Trigonal HfMn2Ru9 from first principles

The starting structure is that of ZrTi2Ni9 (R3m), with Ti replaced by Mn, Zr replaced by Hf, and Ni replaced by Ru.

VASP relaxed the atoms and the lattice in PBE, with PBE PAW potentials (Mn_pv, Ru_pv, Hf_pv), a 520 eV cutoff, Gaussian smearing of 0.1 eV and 6×6×6 k-points along the computed cell's own vectors. The spins are collinear and spin–orbit coupling is left out, so no moment has an orbital part. An atom's moment is the part within a sphere round it, so the atoms' moments needn't add up to the cell's. In a test, such moments on V to Ni lay typically 0.2 to 0.4 μB from measured ordered moments. In a test, a search of spin orders like the one below ended with antiparallel spins for three in four known antiferromagnets, and with parallel ones for seven in eight ferromagnets.

Computing times, on virtual CPUs of a shared server
Method | k-points | Work | Runs | Total CPU time
PBE (VASP) | 6×6×6 | 1 cell of 12 atoms, relaxed | 8 | 11 h
A total includes any relaxation, mostly from another method's geometry, and further runs for band edges, spin states, other properties or references, whose cells and meshes can differ.

The PBE formation energy is against the pure elements, each relaxed by the same method, and has no fitted corrections. In a test on known compounds, such values lay typically 0.05 eV per atom from measured enthalpies, and over 0.18 in one case of ten. It doesn't show whether the crystal is stable against other compounds.

Net spin moment of the 12-atom cell: PBE gives 0.33 μB
Formation energy: PBE gives −0.015 eV/atom
Volume: PBE gives 14.03 Å³ per atom

In PBE the state given has antiparallel spins that don't cancel, and no gap or one of under 0.1 eV. Its spins started with sizes of 4 μB on Mn. The crystal was first relaxed from a start with parallel spins, and two other patterns of signs were then tried at that geometry. The lower lay 2 meV per atom of Mn below the first state, so it was relaxed in its turn and is the one given. The first had parallel spins, with a net moment of 1.78 μB for this cell. So small a difference leaves the true order open. The relaxation kept the symmetry of the atoms and their starting spins. Any distortions of under 0.02 Å were then averaged out.

The crystal is trigonal (R3m). Its 12-atom cell in extended XYZ format, in Å:
12
Lattice="-2.7325 4.7328 0 2.7325 4.7328 0 -2.7325 -1.5776 -6.5071" pbc="T T T"
Mn -2.732 4.733 -4.287
Mn -2.732 4.733 -0.077
Ru -2.732 3.24 -6.415
Ru -4.026 5.479 -6.415
Ru -1.439 5.479 -6.415
Ru -1.342 2.38 -4.384
Ru 0 4.705 -4.384
Ru -1.391 7.113 -4.384
Ru -1.39 5.508 -2.233
Ru -2.732 3.182 -2.233
Ru -1.343 0.775 -2.233
Hf 0 3.155 -2.089

Spin moments in μB, in the same order of atoms:
PBE: −1.55 2.32 −0.17 −0.17 −0.17 0.00 0.00 0.00 0.04 0.04 0.04 −0.03